Crystal record: RbNaAg2Se2 (C2/m)

This crystal was modelled from RbAg3Se2 (P-3m1) by replacing 33.3% of the Ag by Au in an ordered pattern, then replacing Au by Na.

Structure relaxed by HSE06 in our DFT code. Also run on that structure: G0W0@r2SCAN (VASP). Relaxed separately: r2SCAN (our DFT code).

Computing times, on virtual CPUs of a shared AMD EPYC server
Method | k-points | One run
HSE06 (our DFT code) | 5×5×4 | 65 s on 2 CPUs
r2SCAN (our DFT code) | 5×5×4 | 52 s on 1 CPU
r2SCAN+D3(BJ)-ATM (our DFT code) | 5×5×4 | 24 s on 1 CPU
HISS+SOC (our DFT code) | 3×3×3 | 92 s on 4 CPUs
G0W0@r2SCAN (VASP) | 3×3×2 | not given
evGW0@r2SCAN (VASP) | 2×2×2 | not given
One run is the wall time to compute the 6-atom cell from scratch, at fixed geometry with those k-points, plus any analysis of its bands, orbitals and charges, which differs between methods. Semilocal runs correct the energies, forces and stresses of HISS+SOC (our DFT code) for a coarse k-mesh, and a single run's time leaves them out.

A machine-learned potential finds that this structure, once disturbed, distorts and gains at least 24 meV per atom. The G0W0@r2SCAN gap is rough, as its basis and k-mesh aren't fully converged.

The crystal is monoclinic (C2/m). Its primitive cell in JSON:
{"lattice_angstrom": [[6.074, 0.0, 0.0], [-3.037, 5.2543, 0.2745], [0.0, 0.3164, 6.801]], "species": ["Se", "Se", "Rb", "Na", "Ag", "Ag"], "fractional": [[0.3174, 0.6348, 0.2221], [0.6826, 0.3652, 0.7779], [0.0, 0.0, 0.0], [0.5, 0.0, 0.5], [0.0, 0.5, 0.5], [0.5, 0.5, 0.5]]}

Band gap (eV): HSE06 gives 2.76, G0W0@r2SCAN gives 3.42, r2SCAN gives 2.22
Formation energy (eV/atom): HSE06 gives −0.665, r2SCAN gives −0.662
Volume per atom (Å³): HSE06 gives 36.09, r2SCAN gives 34.04
Harmonic-mean electron mass (m_e): HSE06 gives 0.456, r2SCAN gives 0.522

In HSE06 the gap is indirect. The self-consistent evGW0@r2SCAN in the program VASP gives a band gap of 3.63 eV. Local-orbital WC in the program SIESTA has no result, as its relaxation didn't settle in 14 steps. r2SCAN-L in the program VASP has no result, as it failed a test of convergence.

At 0 K, PBEsol in our DFT code finds a vibration that is very soft or unstable.